Crystal record: In3RbNa2BiAs (P3m1)

This crystal was modelled from Cs3RbK2Bi2 (P3m1) by making a 1 + 1 superlattice of Bi and As (0001) planes, then replacing K by Na, then replacing Cs by In.

Structure relaxed by r2SCAN in the program VASP. Relaxed separately: PBEsol (VASP) and the machine-learned potential PET-MAD-S 1.6.

Computing times, on virtual CPUs of a shared Intel Xeon server
Method | k-points | One run
r2SCAN (VASP) | 9×9×4 | 4.8 min on 8 CPUs
PBEsol (VASP) | 9×9×4 | 3 min on 2 CPUs
HSE06 (VASP) | 8×8×4 | 31 min on 16 CPUs
PET-MAD-S 1.6 | n/a | under 1 s on 1 CPU
One run is the wall time to compute the 8-atom cell from scratch, at fixed geometry with those k-points, plus any analysis of its bands, orbitals and charges, which differs between methods. HSE06 (VASP) takes its exact exchange from every second k-point along each axis.

An atom moved by 1.0 Å as the cell relaxed, so its bonds may not be those that it was built with. The density of states is a broadened average over interpolated bands, and can be 20% or more from the value at the Fermi level itself.

The crystal is trigonal (P3m1). Its primitive cell in fractional coordinates:
a, b, c = 5.514, 5.514, 10.569 Å; α, β, γ = 90°, 90°, 120°
Na 0.3333 0.6667 0.1775
Na 0.3333 0.6667 0.575
Rb 0.6667 0.3333 0.8482
In 0 0 0.0788
In 0 0 0.3502
In 0.6667 0.3333 0.511
As 0 0 0.5965
Bi 0.6667 0.3333 0.2082

At 0 K, PET-MAD-S 1.6 finds it unstable against strain.

Property | r2SCAN | PBEsol | PET-MAD-S 1.6
Formation energy (eV/atom) | −0.221 | −0.132 | −0.198
Volume per atom (Å³) | 34.79 | 33.50 | 34.30
Density of states at E_F (states/eV per atom) | 0.14 | 0.19 | n/a

It has no band gap in r2SCAN. OFR2 in the program VASP has no result, as its relaxation didn't settle in 14 steps.